Relaxed structures: Pd

Biaxial strain was applied to pure Pd in the (001) plane. Positive strain is tensile. The atoms and the rest of the lattice relaxed, so that the only stress is the imposed one.

Pd (Fm-3m), +1% biaxial strain in the (001) plane, relaxed in PBEsol:
{"group": "I4/mmm", "cell": {"a": 2.767, "c": 3.817}, "sites": [["Pd", "2a", 0, 0, 0]]}

Pd (Fm-3m), +2% biaxial strain in the (001) plane, relaxed in PBEsol:
{"group": "I4/mmm", "cell": {"a": 2.795, "c": 3.756}, "sites": [["Pd", "2a", 0, 0, 0]]}

Pd (Fm-3m), +2% biaxial strain in the (001) plane, other dimensions held, relaxed in PBEsol:
{"group": "I4/mmm", "cell": {"a": 2.795, "c": 3.875}, "sites": [["Pd", "2a", 0, 0, 0]]}
